Relaxed structures: ScTaO4

A uniaxial stress strained ScTaO4 along [100]. Positive strain is tensile. The atoms and the rest of the lattice relaxed, so that the only stress is the imposed one.

ScTaO4 (P2/c), -2% uniaxial strain along [100], relaxed in r2SCAN:
{"group": "P2/c", "cell": {"a": 4.71, "b": 5.743, "c": 5.144, "beta": 91.31}, "sites": [["O", "4g", 0.2362, 0.1176, 0.0947], ["O", "4g", 0.2801, 0.3924, 0.5653], ["Sc", "2e", 0, 0.1728, 0.75], ["Ta", "2f", 0.5, 0.3259, 0.25]]}

ScTaO4 (P2/c), -2% uniaxial strain along [100], relaxed in PBEsol:
{"group": "P2/c", "cell": {"a": 4.701, "b": 5.725, "c": 5.128, "beta": 91.31}, "sites": [["O", "4g", 0.2354, 0.1167, 0.0942], ["O", "4g", 0.2796, 0.3925, 0.566], ["Sc", "2e", 0, 0.1725, 0.75], ["Ta", "2f", 0.5, 0.3259, 0.25]]}

ScTaO4 (P2/c), -2% uniaxial strain along [100], relaxed in r2SCAN+D3(BJ):
{"group": "P2/c", "cell": {"a": 4.702, "b": 5.724, "c": 5.131, "beta": 91.31}, "sites": [["O", "4g", 0.2365, 0.1165, 0.0942], ["O", "4g", 0.2794, 0.3932, 0.5649], ["Sc", "2e", 0, 0.1734, 0.75], ["Ta", "2f", 0.5, 0.3252, 0.25]]}

ScTaO4 (P2/c), -1% uniaxial strain along [100], relaxed in r2SCAN:
{"group": "P2/c", "cell": {"a": 4.758, "b": 5.716, "c": 5.127, "beta": 91.36}, "sites": [["O", "4g", 0.236, 0.1167, 0.0946], ["O", "4g", 0.2813, 0.3928, 0.565], ["Sc", "2e", 0, 0.1749, 0.75], ["Ta", "2f", 0.5, 0.3241, 0.25]]}

ScTaO4 (P2/c), -1% uniaxial strain along [100], relaxed in PBEsol:
{"group": "P2/c", "cell": {"a": 4.749, "b": 5.698, "c": 5.111, "beta": 91.36}, "sites": [["O", "4g", 0.2351, 0.1158, 0.0941], ["O", "4g", 0.2809, 0.3928, 0.5657], ["Sc", "2e", 0, 0.1747, 0.75], ["Ta", "2f", 0.5, 0.3241, 0.25]]}

ScTaO4 (P2/c), -1% uniaxial strain along [100], relaxed in r2SCAN+D3(BJ):
{"group": "P2/c", "cell": {"a": 4.75, "b": 5.696, "c": 5.114, "beta": 91.37}, "sites": [["O", "4g", 0.2362, 0.1155, 0.094], ["O", "4g", 0.2805, 0.3936, 0.5645], ["Sc", "2e", 0, 0.1756, 0.75], ["Ta", "2f", 0.5, 0.3233, 0.25]]}

ScTaO4 (P2/c), +1% uniaxial strain along [100], relaxed in r2SCAN:
{"group": "P2/c", "cell": {"a": 4.855, "b": 5.664, "c": 5.094, "beta": 91.47}, "sites": [["O", "4g", 0.2355, 0.115, 0.0943], ["O", "4g", 0.2836, 0.3935, 0.5643], ["Sc", "2e", 0, 0.1791, 0.75], ["Ta", "2f", 0.5, 0.3205, 0.25]]}

ScTaO4 (P2/c), +1% uniaxial strain along [100], relaxed in PBEsol:
{"group": "P2/c", "cell": {"a": 4.845, "b": 5.644, "c": 5.076, "beta": 91.46}, "sites": [["O", "4g", 0.2346, 0.114, 0.0937], ["O", "4g", 0.2832, 0.3936, 0.5651], ["Sc", "2e", 0, 0.179, 0.75], ["Ta", "2f", 0.5, 0.3204, 0.25]]}

ScTaO4 (P2/c), +1% uniaxial strain along [100], relaxed in r2SCAN+D3(BJ):
{"group": "P2/c", "cell": {"a": 4.846, "b": 5.643, "c": 5.08, "beta": 91.48}, "sites": [["O", "4g", 0.2358, 0.1137, 0.0936], ["O", "4g", 0.2828, 0.3944, 0.5637], ["Sc", "2e", 0, 0.18, 0.75], ["Ta", "2f", 0.5, 0.3196, 0.25]]}

ScTaO4 (P2/c), +2% uniaxial strain along [100], relaxed in r2SCAN:
{"group": "P2/c", "cell": {"a": 4.903, "b": 5.638, "c": 5.077, "beta": 91.52}, "sites": [["O", "4g", 0.2353, 0.1143, 0.0941], ["O", "4g", 0.2847, 0.3939, 0.5641], ["Sc", "2e", 0, 0.1811, 0.75], ["Ta", "2f", 0.5, 0.3188, 0.25]]}

ScTaO4 (P2/c), +2% uniaxial strain along [100], relaxed in PBEsol:
{"group": "P2/c", "cell": {"a": 4.893, "b": 5.618, "c": 5.059, "beta": 91.51}, "sites": [["O", "4g", 0.2344, 0.1133, 0.0935], ["O", "4g", 0.2844, 0.3939, 0.5648], ["Sc", "2e", 0, 0.181, 0.75], ["Ta", "2f", 0.5, 0.3186, 0.25]]}

ScTaO4 (P2/c), +2% uniaxial strain along [100], relaxed in r2SCAN+D3(BJ):
{"group": "P2/c", "cell": {"a": 4.894, "b": 5.617, "c": 5.063, "beta": 91.53}, "sites": [["O", "4g", 0.2355, 0.1128, 0.0934], ["O", "4g", 0.2839, 0.3948, 0.5634], ["Sc", "2e", 0, 0.1821, 0.75], ["Ta", "2f", 0.5, 0.3179, 0.25]]}

ScTaO4 (P2/c), +2% uniaxial strain along [100], other dimensions held, relaxed in r2SCAN:
{"group": "P2/c", "cell": {"a": 4.903, "b": 5.69, "c": 5.111, "beta": 91.45}, "sites": [["O", "4g", 0.2351, 0.1173, 0.0953], ["O", "4g", 0.2858, 0.3921, 0.5652], ["Sc", "2e", 0, 0.1785, 0.75], ["Ta", "2f", 0.5, 0.3211, 0.25]]}

ScTaO4 (P2/c), +2% uniaxial strain along [100], other dimensions held, relaxed in PBEsol:
{"group": "P2/c", "cell": {"a": 4.893, "b": 5.67, "c": 5.094, "beta": 91.44}, "sites": [["O", "4g", 0.234, 0.1165, 0.0949], ["O", "4g", 0.2856, 0.392, 0.5661], ["Sc", "2e", 0, 0.1782, 0.75], ["Ta", "2f", 0.5, 0.3211, 0.25]]}

ScTaO4 (P2/c), +2% uniaxial strain along [100], other dimensions held, relaxed in r2SCAN+D3(BJ):
{"group": "P2/c", "cell": {"a": 4.894, "b": 5.669, "c": 5.097, "beta": 91.45}, "sites": [["O", "4g", 0.2353, 0.116, 0.0948], ["O", "4g", 0.2851, 0.3929, 0.5648], ["Sc", "2e", 0, 0.1793, 0.75], ["Ta", "2f", 0.5, 0.3203, 0.25]]}
